Relaxed structures: Ge2Si3

In Ge2Si3, every Si atom was replaced by C or Sn. Each began in the structure of Ge2Si3, and the atoms and the lattice relaxed within its symmetry.

Ge2C3 (Imma), relaxed in r2SCAN (VASP):
{"group": "Imma", "cell": {"a": 2.781, "b": 2.957, "c": 28.961}, "sites": [["C", "4e", 0, 0.25, 0.4863], ["C", "4e", 0, 0.25, 0.6297], ["C", "4e", 0, 0.25, 0.897], ["Ge", "4e", 0, 0.25, 0.0591], ["Ge", "4e", 0, 0.25, 0.3181]]}

Ge2C3 (Imma), relaxed in PBEsol (VASP):
{"group": "Imma", "cell": {"a": 2.762, "b": 2.933, "c": 28.554}, "sites": [["C", "4e", 0, 0.25, 0.1054], ["C", "4e", 0, 0.25, 0.3684], ["C", "4e", 0, 0.25, 0.5134], ["Ge", "4e", 0, 0.25, 0.6854], ["Ge", "4e", 0, 0.25, 0.9397]]}

Ge2Sn3 (Imma), relaxed in PBEsol (VASP):
{"group": "Imma", "cell": {"a": 4.38, "b": 4.382, "c": 31.1}, "sites": [["Ge", "4e", 0, 0.25, 0.5763], ["Ge", "4e", 0, 0.25, 0.7711], ["Sn", "4e", 0, 0.25, 0.1805], ["Sn", "4e", 0, 0.25, 0.3752], ["Sn", "4e", 0, 0.25, 0.9722]]}
